Computed properties of Rb2K2Na4SeS3 (I4mm)

Rb2K2Na4SeS3 was modelled from RbKNa2Se2 (P4mm) by replacing 75% of the Se by S in an ordered pattern.

How was it computed?
Our DFT code relaxed the cell in r2SCAN, with our DFT code's soft PAW datasets, plane waves to 500 eV, Gaussian smearing of 0.02 eV. That geometry also served for the hybrid HSE06 (VASP). A copy was also relaxed with PBEsol (our DFT code).

Computing times, on virtual CPUs of a shared AMD EPYC server
Method | k-points | One run
r2SCAN (our DFT code) | 4×4×4 | 74 s on 1 CPU
PBEsol (our DFT code) | 4×4×4 | 49 s on 1 CPU
r2SCAN+D4 (our DFT code) | 4×4×4 | 52 s on 1 CPU
LMBJ (VASP) | 4×4×4 | not given
ωB97X (VASP) | 2×2×2 | not given
HSE06 (VASP) | 2×2×2 | not given
One run is the wall time to compute the 12-atom cell from scratch, at fixed geometry with those k-points, plus any analysis of its bands, orbitals and charges, which differs between methods.

The formation energy's elemental references include the S8 molecule.

What does the calculation predict?
Property | Method and value
Band gap (eV) | r2SCAN gives 2.86, HSE06 gives 3.27, PBEsol gives 2.23
Formation energy (eV/atom) | r2SCAN gives −1.291, PBEsol gives −1.086
Volume per atom (Å³) | r2SCAN gives 27.68, PBEsol gives 27.13
Mean static permittivity | r2SCAN gives 8.4, PBEsol gives 9.5

In r2SCAN the gap is nearly direct in this ordered cell; the valence edge is mainly S p and Se p. ωB97X typically makes a semiconductor's gap 4.2 eV too wide. The hybrid ωB97X in the program VASP disagrees on the band gap, giving 7.65 eV. LMBJ in the program VASP disagrees on the band gap, giving 4.69 eV.

What is known of its stability?
At 0 K, r2SCAN finds no imaginary vibration at the zone centre. Its r2SCAN energy of mixing from RbKNa2Se2 and RbKNa2S2 in the P4mm structure is +4 meV/atom.

Where are the atoms?
Tetragonal, I4mm (No. 107), with a = 6.636 Å, c = 15.087 Å
Na 8c (0.253, 0.253, 0.3222)
K 2a (0, 0, 0.1473), 2a (0, 0, 0.6522)
S 4b (0, 1/2, 0.2194), 2a (0, 0, 0.9275)
Se 2a (0, 0, 0.4324)
Rb 4b (0, 1/2, 0.0014)